Monoclinic BaPbPtO3 from first principles

This crystal was modelled from BaSrPtO3 (C2/m) by replacing Sr by Pb.

The DFT code relaxed the cell in r2SCAN, with the DFT code's soft PAW datasets, plane waves to 500 eV, Gaussian smearing of 0.02 eV. A copy was also relaxed with the hybrid HSE06, PBEsol and the machine-learned potential MACE-MPA-0.

Computing times, on virtual CPUs of a shared Intel Xeon server
Method | k-points | One run
r2SCAN | 7×7×4 | 5.7 min on 4 CPUs
PBEsol | 7×7×4 | 3.7 min on 1 CPU
r2SCAN+rVV10 | 7×7×4 | 4 min on 2 CPUs
HSE06 | 4×4×2 | 2.7 min on 2 CPUs
MACE-MPA-0 | n/a | 2.3 s on 1 CPU
One run is the wall time to compute the 12-atom cell from scratch, at fixed geometry with those k-points, plus any analysis of its bands, orbitals and charges, which differs between methods. Semilocal runs correct the energies, forces and stresses of HSE06 for a coarse k-mesh, and a single run's time leaves them out.

Spin-orbit coupling is left out of the properties listed below, though the crystal holds Pb and Pt. The HSE06 k-mesh is coarse, which can put its gap about 0.05 eV off. A review of the runs doubts the band gap, volume per atom, harmonic-mean electron mass and harmonic-mean hole mass from HSE06, as this method may have relaxed the cell to another structure than the given one.

The crystal is monoclinic (C2/m). Its primitive cell in extended XYZ format, in Å:
12
Lattice="6.9924 -2.0027 0.021 6.9924 2.0027 0.021 -2.1612 0 7.2583" pbc="T T T"
O 12.434 0 5.184
O -0.61 0 2.116
O 3.552 0 4.724
O 8.272 0 2.577
O 4.437 0 1.104
O 7.386 0 6.196
Pb 0.804 0 4.094
Pb 11.02 0 3.206
Ba 1.899 0 0.607
Ba 9.924 0 6.694
Pt 5.469 0 5.475
Pt 6.355 0 1.825

Ba has 7 O at 2.59 to 3.01 Å; Pt has 4 O at 2.03 to 2.06 Å; Pb has 7 O at 2.43 to 2.92 Å.

At 0 K, r2SCAN finds no imaginary vibration at the zone centre.

Property | Method and value
Band gap (eV) | r2SCAN gives 0.38, HSE06 gives 2.07, PBEsol gives 0.00
Formation energy (eV/atom) | r2SCAN gives −1.525, HSE06 gives −1.374, PBEsol gives −1.407, MACE-MPA-0 gives −1.483
Volume per atom (Å³) | r2SCAN gives 16.96, HSE06 gives 17.18, PBEsol gives 16.47, MACE-MPA-0 gives 17.60
Bulk modulus (GPa) | PBEsol gives 90, MACE-MPA-0 gives 69
Harmonic-mean electron mass (m_e) | HSE06 gives 0.543
Harmonic-mean hole mass (m_e) | r2SCAN gives 1.63, HSE06 gives 1.46

In r2SCAN the valence edge is mainly O p and Pt d.